Relaxed structures: Cd2STe

One point defect at a time was put into Cd2STe: Te-on-S antisite; Cd interstitial. The perfect cell has 40 atoms. Its lattice was held, and the atoms relaxed.

A neutral Te-on-S antisite in Cd2STe (I-42d), 40-atom cell, relaxed in HSE06:
{"group": "I-4", "cell": {"a": 13.925, "c": 12.381}, "sites": [["Cd", "8g", 0.0328, 0.3585, 0.6228], ["Cd", "8g", 0.0426, 0.8359, 0.3758], ["Cd", "8g", 0.0617, 0.8534, 0.8624], ["Cd", "8g", 0.0657, 0.3426, 0.1271], ["Cd", "8g", 0.2395, 0.7548, 0.6206], ["S", "2d", 0, 0.5, 0.75], ["S", "8g", 0.1019, 0.7002, 0.499], ["S", "8g", 0.1019, 0.2037, 0.256], ["Te", "2a", 0, 0, 0], ["Te", "2b", 0, 0, 0.5], ["Te", "2c", 0, 0.5, 0.25], ["Te", "8g", 0.0972, 0.6967, 0.9995], ["Te", "8g", 0.1017, 0.2024, 0.7454]]}

A neutral Te-on-S antisite in Cd2STe (I-42d), 40-atom cell, relaxed in PBEsol:
{"group": "I-4", "cell": {"a": 13.771, "c": 12.249}, "sites": [["Cd", "8g", 0.0322, 0.3587, 0.6227], ["Cd", "8g", 0.0424, 0.8358, 0.3758], ["Cd", "8g", 0.0619, 0.8535, 0.8619], ["Cd", "8g", 0.0662, 0.3424, 0.1273], ["Cd", "8g", 0.2398, 0.7547, 0.6201], ["S", "2d", 0, 0.5, 0.75], ["S", "8g", 0.102, 0.7004, 0.4989], ["S", "8g", 0.1021, 0.2039, 0.2565], ["Te", "2a", 0, 0, 0], ["Te", "2b", 0, 0, 0.5], ["Te", "2c", 0, 0.5, 0.25], ["Te", "8g", 0.0966, 0.6966, 0.9993], ["Te", "8g", 0.1018, 0.2025, 0.7451]]}

A neutral Te-on-S antisite in Cd2STe (I-42d), 40-atom cell, relaxed in r2SCAN:
{"group": "I-4", "cell": {"a": 13.9, "c": 12.387}, "sites": [["Cd", "8g", 0.0322, 0.3588, 0.6227], ["Cd", "8g", 0.0425, 0.8358, 0.3757], ["Cd", "8g", 0.0617, 0.8533, 0.8622], ["Cd", "8g", 0.0662, 0.3424, 0.1274], ["Cd", "8g", 0.2396, 0.7549, 0.6203], ["S", "2d", 0, 0.5, 0.75], ["S", "8g", 0.102, 0.2037, 0.2562], ["S", "8g", 0.102, 0.7004, 0.4989], ["Te", "2a", 0, 0, 0], ["Te", "2b", 0, 0, 0.5], ["Te", "2c", 0, 0.5, 0.25], ["Te", "8g", 0.0968, 0.6964, 0.9995], ["Te", "8g", 0.1019, 0.2027, 0.7452]]}

A neutral Cd interstitial in Cd2STe (I-42d), 40-atom cell, relaxed in HSE06:
41
Lattice="3.1138 9.3415 -6.1907 9.3415 -3.1138 -6.1907 -9.3415 3.1138 -6.1907" pbc="T T T"
Te 3.102 6.378 -15.546
S 0 9.341 -15.5
Cd 1.535 8.034 -13.931
Cd -1.535 10.649 -13.931
Cd 4.581 4.384 -13.827
Te 0.076 6.185 -12.372
Te 6.174 6.186 -12.43
S 3.071 9.332 -12.349
S -3.071 9.351 -12.349
S 3.114 3.114 -12.079
Cd -1.736 7.724 -10.878
Cd 4.396 7.723 -10.868
Cd -4.396 10.96 -10.868
Cd -1.726 1.512 -10.827
Cd 7.954 4.716 -10.827
Cd 4.486 1.566 -10.66
Cd 1.741 4.662 -10.66
Cd -6.228 6.228 -9.592
S -3.071 6.171 -9.385
Te 0 9.341 -9.355
S 3.117 -0.024 -9.22
Te -0.055 3.074 -9.204
Te 6.283 3.154 -9.204
S 3.111 6.252 -9.22
Cd 4.667 -1.422 -7.769
Cd 1.56 7.65 -7.769
Cd 1.502 1.258 -7.725
Cd 7.849 1.336 -7.743
Cd -1.621 4.892 -7.743
Cd 4.726 4.969 -7.725
Cd -7.695 4.957 -7.637
S 6.31 -0.116 -6.285
Te 3.114 3.114 -6.285
S -0.082 6.344 -6.285
Te -9.287 3.155 -6.24
Te -3.19 3.156 -6.182
Cd 5.048 1.339 -4.719
Cd -1.378 1.618 -4.687
Cd 1.179 4.888 -4.719
Te 3.126 -0.15 -3.165
S -0.043 3.171 -3.194

A neutral Cd interstitial in Cd2STe (I-42d), 40-atom cell, relaxed in PBEsol:
41
Lattice="3.0792 9.2377 -6.1246 9.2377 -3.0792 -6.1246 -9.2377 3.0792 -6.1246" pbc="T T T"
Te 3.087 6.297 -15.351
S 0 9.238 -15.33
Cd 1.523 7.96 -13.777
Cd -1.523 10.515 -13.777
Cd 4.599 4.369 -13.695
Te 6.132 6.143 -12.268
Te 0.076 6.123 -12.244
S -3.04 9.235 -12.213
S 3.04 9.24 -12.213
S 3.079 3.079 -12.036
Cd -1.717 7.636 -10.754
Cd -1.732 1.513 -10.708
Cd 7.891 4.646 -10.708
Cd 4.335 7.647 -10.744
Cd -4.335 10.829 -10.744
Cd 4.418 1.561 -10.583
Cd 1.741 4.597 -10.583
Cd -6.158 6.158 -9.45
S -3.037 6.112 -9.26
Te 0 9.238 -9.247
S 3.091 -0.016 -9.136
Te -0.047 3.046 -9.124
Te 6.205 3.112 -9.124
S 3.068 6.174 -9.136
Cd 4.624 -1.383 -7.684
Cd 1.482 1.24 -7.66
Cd 7.748 1.327 -7.653
Cd -1.589 4.832 -7.653
Cd 4.676 4.919 -7.66
Cd 1.535 7.542 -7.684
Cd -7.678 4.869 -7.57
S 6.223 -0.089 -6.201
Te 3.079 3.079 -6.247
S -0.064 6.248 -6.201
Te -9.211 3.094 -6.143
Te -3.155 3.114 -6.12
Cd 4.945 1.364 -4.671
Cd 1.214 4.795 -4.671
Cd -1.362 1.601 -4.63
Te 3.071 -0.138 -3.102
S -0.042 3.126 -3.136

A neutral Cd interstitial in Cd2STe (I-42d), 40-atom cell, relaxed in r2SCAN:
41
Lattice="3.1082 9.3245 -6.1934 9.3245 -3.1082 -6.1934 -9.3245 3.1082 -6.1934" pbc="T T T"
Te 3.107 6.377 -15.55
S 0 9.325 -15.51
Cd 1.533 8.03 -13.938
Cd -1.533 10.619 -13.938
Cd 4.58 4.366 -13.849
Te 0.084 6.172 -12.38
Te 6.161 6.169 -12.439
S -3.064 9.331 -12.351
S 3.064 9.318 -12.351
S 3.108 3.108 -12.092
Cd -1.729 7.707 -10.885
Cd 4.378 7.698 -10.879
Cd -4.378 10.951 -10.879
Cd -1.729 1.512 -10.835
Cd 7.946 4.704 -10.835
Cd 4.476 1.569 -10.663
Cd 1.74 4.648 -10.663
Cd -6.216 6.216 -9.592
S -3.06 6.161 -9.386
Te 0 9.325 -9.357
S 3.115 -0.021 -9.223
Te -0.059 3.067 -9.206
Te 6.276 3.15 -9.206
S 3.102 6.237 -9.223
Cd 4.658 -1.417 -7.768
Cd 1.558 7.633 -7.768
Cd 1.497 1.251 -7.73
Cd 7.83 1.329 -7.738
Cd -1.614 4.887 -7.738
Cd -7.689 4.959 -7.656
Cd 4.719 4.965 -7.73
S 6.29 -0.112 -6.282
Te 3.108 3.108 -6.293
S -0.073 6.328 -6.282
Te -9.269 3.156 -6.246
Te -3.192 3.153 -6.187
Cd 5.025 1.343 -4.712
Cd -1.379 1.617 -4.692
Cd 1.192 4.873 -4.712
Te 3.109 -0.161 -3.164
S -0.049 3.164 -3.192
